Relaxed structures: Ti2NbSn

Films of Ti2NbSn with (001) faces were cut to different thicknesses. Each has the bulk's composition, and bare surfaces. Indices refer to the conventional cell of the ordered crystal (Cmcm). The in-plane lattice was held at the bulk's, and all atoms relaxed.

The (001) surface of Ti2NbSn (Cmcm), 4.7 Å film, relaxed in r2SCAN (VASP):
8
Lattice="5.7784 -0.0036 0 -2.4112 5.2513 0 0 0 15.3529" pbc="T T F"
Sn 2.509 2.094 6.032
Nb -1.666 4.773 6.457
Ti -0.374 2.06 6.767
Ti 1.339 4.729 6.767
Ti 2.028 0.519 8.586
Ti 3.741 3.188 8.586
Nb 5.033 0.475 8.896
Sn 0.858 3.154 9.321

The (001) surface of Ti2NbSn (Cmcm), 4.7 Å film, relaxed in PBEsol (VASP):
8
Lattice="5.7139 0.0001 0 -2.381 5.1942 0 0 0 15.3529" pbc="T T F"
Sn 2.487 2.071 6.051
Nb -1.635 4.716 6.475
Ti -0.366 2.031 6.774
Ti 1.334 4.681 6.774
Ti 1.999 0.514 8.579
Ti 3.699 3.163 8.579
Nb 4.968 0.479 8.878
Sn 0.846 3.123 9.302

The (001) surface of Ti2NbSn (Cmcm), 7.1 Å film, relaxed in r2SCAN (VASP):
12
Lattice="5.7784 -0.0036 0 -2.4112 5.2513 0 0 0 17.7057" pbc="T T F"
Sn 2.901 1.843 6.239
Ti -0.009 1.792 6.57
Ti 1.734 4.509 6.57
Nb -1.322 4.553 6.57
Nb 4.714 0.679 8.853
Ti 1.7 0.77 8.853
Sn 0.417 3.437 8.853
Ti 3.376 3.382 8.853
Ti -0.009 1.792 11.135
Ti 1.734 4.509 11.135
Nb -1.322 4.553 11.135
Sn 2.901 1.843 11.467

The (001) surface of Ti2NbSn (Cmcm), 7.1 Å film, relaxed in PBEsol (VASP):
12
Lattice="5.7139 0.0001 0 -2.381 5.1942 0 0 0 17.7057" pbc="T T F"
Sn 2.867 1.827 6.258
Ti -0.012 1.772 6.577
Nb -1.335 4.523 6.609
Ti 1.717 4.467 6.577
Ti 1.691 0.743 8.853
Nb 4.673 0.668 8.853
Ti 3.362 3.347 8.853
Sn 0.447 3.38 8.853
Ti -0.012 1.772 11.129
Nb -1.335 4.523 11.096
Ti 1.717 4.467 11.129
Sn 2.867 1.827 11.448

The (001) surface of Ti2NbSn (Cmcm), 9.4 Å film, relaxed in r2SCAN (VASP):
16
Lattice="5.7784 -0.0036 0 -2.4112 5.2513 0 0 0 20.0586" pbc="T T F"
Sn 2.856 1.871 6.206
Ti -0.068 1.852 6.593
Ti 1.656 4.538 6.593
Nb -1.379 4.589 6.574
Ti 1.682 0.776 8.771
Ti 3.363 3.395 8.771
Nb 4.68 0.701 8.855
Sn 0.411 3.441 8.909
Sn 2.956 1.807 11.149
Nb -1.313 4.547 11.203
Ti 0.005 1.853 11.288
Ti 1.685 4.471 11.288
Ti 1.712 0.709 13.465
Nb 4.747 0.659 13.484
Ti 3.436 3.396 13.465
Sn 0.511 3.376 13.852

The (001) surface of Ti2NbSn (Cmcm), 9.4 Å film, relaxed in PBEsol (VASP):
16
Lattice="5.7139 0.0001 0 -2.381 5.1942 0 0 0 20.0586" pbc="T T F"
Sn 2.804 1.867 6.217
Ti -0.085 1.846 6.626
Ti 1.62 4.502 6.626
Nb -1.389 4.558 6.611
Ti 1.667 0.772 8.778
Ti 3.326 3.357 8.778
Nb 4.634 0.693 8.869
Sn 0.411 3.402 8.925
Sn 2.921 1.792 11.133
Nb -1.302 4.502 11.19
Ti 0.007 1.837 11.281
Ti 1.666 4.422 11.281
Nb 4.722 0.637 13.448
Ti 1.713 0.692 13.433
Ti 3.418 3.349 13.433
Sn 0.529 3.327 13.842
